Relaxed structures: TiB2

In TiB2, one Ti atom in 8 was replaced by Sn or Pb. All runs used one cell of 24 atoms, in which the atoms and the lattice relaxed.

TiB2 (P6/mmm), relaxed in r2SCAN+SOC (our DFT code):
{"group": "P6/mmm", "cell": {"a": 3.025, "c": 3.223}, "sites": [["B", "2d", "1/3", "2/3", 0.5], ["Ti", "1a", 0, 0, 0]]}

TiB2 (P6/mmm), relaxed in r2SCAN-L (VASP):
{"group": "P6/mmm", "cell": {"a": 3.023, "c": 3.233}, "sites": [["B", "2d", "1/3", "2/3", 0.5], ["Ti", "1a", 0, 0, 0]]}

Sn substituting for Ti in TiB2 (P6/mmm), 1 in 8, relaxed in r2SCAN (our DFT code):
{"group": "P6/mmm", "cell": {"a": 6.058, "c": 6.661}, "sites": [["B", "4h", "1/3", "2/3", 0.2518], ["B", "12o", 0.1684, 0.3368, 0.2607], ["Sn", "1a", 0, 0, 0], ["Ti", "1b", 0, 0, 0.5], ["Ti", "3f", 0, 0.5, 0], ["Ti", "3g", 0, 0.5, 0.5]]}

Sn substituting for Ti in TiB2 (P6/mmm), 1 in 8, relaxed in PBEsol (VASP):
{"group": "P6/mmm", "cell": {"a": 6.048, "c": 6.584}, "sites": [["B", "4h", "1/3", "2/3", 0.2514], ["B", "12o", 0.1685, 0.3369, 0.2611], ["Sn", "1a", 0, 0, 0], ["Ti", "1b", 0, 0, 0.5], ["Ti", "3f", 0, 0.5, 0], ["Ti", "3g", 0, 0.5, 0.5]]}

Sn substituting for Ti in TiB2 (P6/mmm), 1 in 8, relaxed in r2SCAN+SOC (our DFT code):
{"group": "P6/mmm", "cell": {"a": 6.059, "c": 6.661}, "sites": [["B", "4h", "1/3", "2/3", 0.2518], ["B", "12o", 0.1684, 0.3367, 0.2607], ["Sn", "1a", 0, 0, 0], ["Ti", "1b", 0, 0, 0.5], ["Ti", "3f", 0, 0.5, 0], ["Ti", "3g", 0, 0.5, 0.5]]}

Sn substituting for Ti in TiB2 (P6/mmm), 1 in 8, relaxed in r2SCAN-L (VASP):
{"group": "P6/mmm", "cell": {"a": 6.054, "c": 6.688}, "sites": [["B", "4h", "1/3", "2/3", 0.252], ["B", "12o", 0.1684, 0.3368, 0.2609], ["Sn", "1a", 0, 0, 0], ["Ti", "1b", 0, 0, 0.5], ["Ti", "3f", 0, 0.5, 0], ["Ti", "3g", 0, 0.5, 0.5]]}

Sn substituting for Ti in TiB2 (P6/mmm), 1 in 8, relaxed in HSE06 (our DFT code):
{"group": "P6/mmm", "cell": {"a": 6.039, "c": 6.612}, "sites": [["B", "4h", "1/3", "2/3", 0.252], ["B", "12o", 0.1684, 0.3368, 0.2607], ["Sn", "1a", 0, 0, 0], ["Ti", "1b", 0, 0, 0.5], ["Ti", "3f", 0, 0.5, 0], ["Ti", "3g", 0, 0.5, 0.5]]}

Pb substituting for Ti in TiB2 (P6/mmm), 1 in 8, relaxed in r2SCAN (our DFT code):
{"group": "P6/mmm", "cell": {"a": 6.071, "c": 6.83}, "sites": [["B", "4h", "1/3", "2/3", 0.2555], ["B", "12o", 0.1694, 0.3389, 0.2693], ["Pb", "1a", 0, 0, 0], ["Ti", "1b", 0, 0, 0.5], ["Ti", "3f", 0, 0.5, 0], ["Ti", "3g", 0, 0.5, 0.5]]}

Pb substituting for Ti in TiB2 (P6/mmm), 1 in 8, relaxed in PBEsol (VASP):
{"group": "P6/mmm", "cell": {"a": 6.06, "c": 6.733}, "sites": [["B", "4h", "1/3", "2/3", 0.2542], ["B", "12o", 0.1694, 0.3389, 0.269], ["Pb", "1a", 0, 0, 0], ["Ti", "1b", 0, 0, 0.5], ["Ti", "3f", 0, 0.5, 0], ["Ti", "3g", 0, 0.5, 0.5]]}

Pb substituting for Ti in TiB2 (P6/mmm), 1 in 8, relaxed in r2SCAN+SOC (our DFT code):
{"group": "P6/mmm", "cell": {"a": 6.07, "c": 6.83}, "sites": [["B", "4h", "1/3", "2/3", 0.2554], ["B", "12o", 0.1694, 0.3388, 0.2693], ["Pb", "1a", 0, 0, 0], ["Ti", "1b", 0, 0, 0.5], ["Ti", "3f", 0, 0.5, 0], ["Ti", "3g", 0, 0.5, 0.5]]}

Pb substituting for Ti in TiB2 (P6/mmm), 1 in 8, relaxed in r2SCAN-L (VASP):
{"group": "P6/mmm", "cell": {"a": 6.068, "c": 6.861}, "sites": [["B", "4h", "1/3", "2/3", 0.2559], ["B", "12o", 0.1695, 0.339, 0.2696], ["Pb", "1a", 0, 0, 0], ["Ti", "1b", 0, 0, 0.5], ["Ti", "3f", 0, 0.5, 0], ["Ti", "3g", 0, 0.5, 0.5]]}

Pb substituting for Ti in TiB2 (P6/mmm), 1 in 8, relaxed in HSE06 (our DFT code):
{"group": "P6/mmm", "cell": {"a": 6.052, "c": 6.768}, "sites": [["B", "4h", "1/3", "2/3", 0.2555], ["B", "12o", 0.1694, 0.3388, 0.2689], ["Pb", "1a", 0, 0, 0], ["Ti", "1b", 0, 0, 0.5], ["Ti", "3f", 0, 0.5, 0], ["Ti", "3g", 0, 0.5, 0.5]]}
